Relaxed structures: Nb3W5Mo8

The amount of Zr in Nb3W5Mo8 was varied, by putting it in place of one Nb atom (site 1 of 2) in cells of 48 and 32 atoms. In each cell the atoms and the lattice relaxed.

Nb3W5Mo8 (Cmmm), relaxed in PBEsol:
{"group": "Cmmm", "cell": {"a": 3.159, "b": 4.475, "c": 35.768}, "sites": [["Mo", "4k", 0, 0, 0.0641], ["Mo", "4k", 0, 0, 0.1868], ["Mo", "4k", 0, 0, 0.315], ["Mo", "4k", 0, 0, 0.4381], ["Nb", "2b", 0, 0.5, 0], ["Nb", "4l", 0, 0.5, 0.2509], ["W", "2c", 0, 0.5, 0.5], ["W", "4l", 0, 0.5, 0.1254], ["W", "4l", 0, 0.5, 0.3763]]}

Zr substituting for Nb (site 1 of 2) in Nb3W5Mo8 (Cmmm), 11.1% Zr, relaxed in r2SCAN:
48
Lattice="0 -4.5112 0 -4.7722 -2.2556 0 0 0 -36.0439" pbc="T T T"
Mo -3.181 -4.511 -33.756
Mo -4.772 -2.256 -33.752
Mo -1.591 -2.256 -33.752
W -1.591 -4.511 -31.556
W -3.181 -2.256 -31.551
W 0 -2.256 -31.556
Mo -0.012 -4.511 -29.368
Mo -1.579 -2.256 -29.368
Mo -3.181 -4.511 -29.349
Nb -1.561 -4.511 -26.998
Zr -3.181 -2.256 -26.998
Nb -0.029 -2.256 -26.998
Mo -3.181 -4.511 -24.646
Mo -0.011 -4.511 -24.626
Mo -1.58 -2.256 -24.626
W -1.59 -4.511 -22.441
W -3.181 -2.256 -22.445
W 0 -2.256 -22.441
Mo -3.181 -4.511 -20.219
Mo -1.591 -2.256 -20.223
Mo 0 0 -20.223
W -1.59 -4.511 -18.001
W -3.181 -2.256 -17.999
W 0 -2.256 -18.001
Mo -3.181 -4.511 -15.777
Mo -1.591 -2.256 -15.779
Mo 0 0 -15.779
W -1.591 -4.511 -13.557
W -3.181 -2.256 -13.557
W 0 -2.256 -13.557
Mo -3.181 -4.511 -11.358
Mo -1.591 -2.256 -11.358
Mo 0 0 -11.358
Nb -1.591 -4.511 -9.046
Nb -3.181 -2.256 -9.047
Nb 0 -2.256 -9.046
Mo -3.181 -4.511 -6.735
Mo -1.591 -2.256 -6.735
Mo 0 0 -6.735
W -1.591 -4.511 -4.534
W -3.181 -2.256 -4.535
W 0 -2.256 -4.534
Mo -3.181 -4.511 -2.335
Mo -1.591 -2.256 -2.334
Mo 0 0 -2.334
Nb -1.591 -4.511 -0.021
Nb -3.181 -2.256 -0.023
Nb 0 -2.256 -0.021

Zr substituting for Nb (site 1 of 2) in Nb3W5Mo8 (Cmmm), 11.1% Zr, relaxed in PBEsol:
48
Lattice="0 -4.4843 0 -4.7422 -2.2421 0 0 0 -35.7904" pbc="T T T"
Mo -3.161 -4.484 -33.522
Mo -4.742 -2.242 -33.519
Mo -1.581 -2.242 -33.519
W -1.581 -4.484 -31.332
W -3.161 -2.242 -31.328
W 0 -2.242 -31.332
Mo -0.011 -4.484 -29.152
Mo -1.57 -2.242 -29.152
Mo -3.161 -4.484 -29.137
Nb -1.556 -4.484 -26.81
Zr -3.161 -2.242 -26.809
Nb -0.025 -2.242 -26.81
Mo -3.161 -4.484 -24.482
Mo -0.011 -4.484 -24.467
Mo -1.57 -2.242 -24.467
W -1.581 -4.484 -22.29
W -3.161 -2.242 -22.293
W 0 -2.242 -22.29
Mo -3.161 -4.484 -20.082
Mo -1.581 -2.242 -20.085
Mo 0 0 -20.085
W -1.58 -4.484 -17.875
W -3.161 -2.242 -17.873
W 0 -2.242 -17.875
Mo -3.161 -4.484 -15.665
Mo -1.581 -2.242 -15.667
Mo 0 0 -15.667
W -1.581 -4.484 -13.458
W -3.161 -2.242 -13.459
W 0 -2.242 -13.458
Mo -3.161 -4.484 -11.269
Mo -1.581 -2.242 -11.269
Mo 0 0 -11.269
Nb -1.581 -4.484 -8.981
Nb -3.161 -2.242 -8.982
Nb 0 -2.242 -8.981
Mo -3.161 -4.484 -6.692
Mo -1.581 -2.242 -6.692
Mo 0 0 -6.692
W -1.581 -4.484 -4.501
W -3.161 -2.242 -4.501
W 0 -2.242 -4.501
Mo -3.161 -4.484 -2.312
Mo -1.581 -2.242 -2.311
Mo 0 0 -2.311
Nb -1.581 -4.484 -0.019
Nb -3.161 -2.242 -0.021
Nb 0 -2.242 -0.019

Zr substituting for Nb (site 1 of 2) in Nb3W5Mo8 (Cmmm), 16.7% Zr, relaxed in r2SCAN:
32
Lattice="3.1796 0 0 0 -4.5177 0 -1.5898 2.2588 -36.0798" pbc="T T T"
Mo 1.59 -2.259 -33.801
Mo 0 0 -33.797
W 0 -2.259 -31.597
W 1.59 0 -31.604
Mo 1.59 -2.259 -29.43
Mo 0 0 -29.388
Zr 0 -2.259 -27.02
Nb 1.59 0 -27.02
Mo 0 0 -24.653
Mo 1.59 -2.259 -24.61
W 0 -2.259 -22.449
W 1.59 0 -22.44
Mo 1.59 -2.259 -20.223
Mo 0 0 -20.229
W 0 -2.259 -18.01
W 1.59 0 -18.006
Mo 1.59 -2.259 -15.788
Mo 0 0 -15.79
W 0 -2.259 -13.57
W 1.59 0 -13.569
Mo 1.59 -2.259 -11.372
Mo 0 0 -11.372
Nb 0 -2.259 -9.058
Nb 1.59 0 -9.06
Mo 1.59 -2.259 -6.747
Mo 0 0 -6.746
W 0 -2.259 -4.545
W 1.59 0 -4.546
Mo 1.59 -2.259 -2.347
Mo 0 0 -2.345
Nb 0 -2.259 -0.032
Nb 1.59 0 -0.031

Zr substituting for Nb (site 1 of 2) in Nb3W5Mo8 (Cmmm), 16.7% Zr, relaxed in PBEsol:
32
Lattice="3.1602 0 0 0 -4.488 0 -1.5801 2.244 -35.8341" pbc="T T T"
Mo 1.58 -2.244 -33.575
Mo 0 0 -33.571
W 0 -2.244 -31.381
W 1.58 0 -31.387
Mo 1.58 -2.244 -29.22
Mo 0 0 -29.183
Zr 0 -2.244 -26.84
Nb 1.58 0 -26.839
Mo 1.58 -2.244 -24.459
Mo 0 0 -24.498
W 0 -2.244 -22.304
W 1.58 0 -22.296
Mo 1.58 -2.244 -20.091
Mo 0 0 -20.096
W 0 -2.244 -17.888
W 1.58 0 -17.885
Mo 1.58 -2.244 -15.679
Mo 0 0 -15.681
W 0 -2.244 -13.473
W 1.58 0 -13.472
Mo 1.58 -2.244 -11.285
Mo 0 0 -11.285
Nb 0 -2.244 -8.994
Nb 1.58 0 -8.995
Mo 1.58 -2.244 -6.704
Mo 0 0 -6.703
W 0 -2.244 -4.511
W 1.58 0 -4.512
Mo 1.58 -2.244 -2.322
Mo 0 0 -2.321
Nb 0 -2.244 -0.03
Nb 1.58 0 -0.029
